Computed properties of Mg2HfSnO6 (R3)

This crystal was derived from Zn2HfSnO6 (R3; itself made from ZnSnO3 by substitution) by replacing Zn by Mg.

How was it computed?
PBE: plane-wave DFT, gave the structure
HSE06+D3(BJ): hybrid DFT, at the PBE geometry
SevenNet-0: machine-learned potential, relaxed for itself
r2SCAN: meta-GGA DFT, relaxed for itself

Computing times, on virtual CPUs of a shared Intel Xeon (Granite Rapids) server
Method | k-points | One run
PBE | 6×6×6 | 74 s on 1 CPU
r2SCAN | 6×6×6 | 53 s on 1 CPU
HSE06+D3(BJ) | 3×3×3 | 66 s on 1 CPU
SevenNet-0 | n/a | under 1 s on 1 CPU
One run is the wall time to compute the 10-atom cell from scratch, at fixed geometry with those k-points, plus any analysis of its bands, orbitals and charges, which differs between methods.

What does the calculation predict?
Property | PBE | HSE06+D3(BJ) | SevenNet-0 | r2SCAN
Band gap (eV) | 3.68 | 5.36 | n/a | 4.68
Formation energy (eV/atom) | −2.588 | n/a | −2.663 | −2.872
Volume per atom (Å³) | 11.62 | n/a | 11.64 | 11.25
Bulk modulus (GPa) | 157 | n/a | 156 | n/a
Harmonic-mean electron mass (m_e) | 0.401 | n/a | n/a | 0.425
Shear modulus (GPa) | 88 | n/a | 79 | n/a

In PBE the gap is indirect; the valence edge is mainly O p.

What is known of its stability?
At 0 K, PBE finds no imaginary vibration at the zone centre.

Where are the atoms?
The crystal is trigonal (R3). Its primitive cell in fractional coordinates:
a, b, c = 5.666, 5.666, 5.666 Å; α, β, γ = 55.84°, 55.84°, 55.84°
O 0.8938 0.2067 0.6031
O 0.6031 0.8938 0.2067
O 0.2067 0.6031 0.8938
O 0.1034 0.7059 0.3931
O 0.7059 0.3931 0.1034
O 0.3931 0.1034 0.7059
Mg 0.2941 0.2941 0.2941
Mg 0.7915 0.7915 0.7915
Sn 0.0018 0.0018 0.0018
Hf 0.5039 0.5039 0.5039

Hf has 6 O at 2.05 to 2.17 Å; Mg has 6 O at 2.06 to 2.24 Å; Sn has 6 O at 2.06 to 2.15 Å.